Crystal record: Ir2P5O12 (C2/m)

Ir2P5O12 was derived from Ir2Bi5O12 (C2/m) by replacing Bi by P.

Method
The geometry is from PBEsol (VASP, 520 eV cutoff) under symmetry constraints. Values from the machine-learned potential SevenNet-0 follow a separate relaxation.

Computing times, on virtual CPUs of a shared AMD EPYC server
Method | k-points | One run
PBEsol (VASP) | 6×6×4 | not given
MS1 (VASP) | 6×6×4 | not given
r2SCAN (GPAW) | 6×6×4 | 14 min on 8 CPUs
SevenNet-0 | n/a | under 1 s on 1 CPU
One run is the wall time to compute the 19-atom cell from scratch, at fixed geometry with those k-points, plus any analysis of its bands, orbitals and charges, which differs between methods.

An atom moved by 1.6 Å as the cell relaxed, so its bonds may not be those that it was built with. The cell's proportions changed by 43% as it relaxed. The formation energy's elemental references include orthorhombic P. The density of states is a broadened average over interpolated bands, and can be 20% or more from the value at the Fermi level itself. A review of the runs doubts the density of states, as the average over energy may be far from the value at the Fermi level itself, and can even change the other way.

Properties
Formation energy (eV/atom): PBEsol gives −1.250, SevenNet-0 gives −1.210
Volume per atom (Å³): PBEsol gives 13.12, SevenNet-0 gives 14.63
Density of states within 0.4 eV of E_F (states/eV per atom): PBEsol gives 0.14

It has no band gap in PBEsol, and the states at the Fermi level are mainly Ir d and O p.

Stability
At 0 K, SevenNet-0 finds it unstable, with imaginary vibration at the zone centre (down to 217i cm⁻¹).

Structure
{"space_group": "C2/m (No. 12)", "abc_angstrom": [15.523, 5.286, 6.441], "angles": [90, 109.35, 90], "sites": [["O", "4i", 0.0068, 0, 0.2685], ["O", "4i", 0.5112, 0, 0.2755], ["O", "8j", 0.0853, 0.2372, 0.0647], ["O", "8j", 0.361, 0.2418, 0.3797], ["Ir", "4h", 0, 0.2507, 0.5], ["P", "2a", 0, 0, 0], ["P", "4i", 0.305, 0, 0.3923], ["P", "4i", 0.6054, 0, 0.1971]]}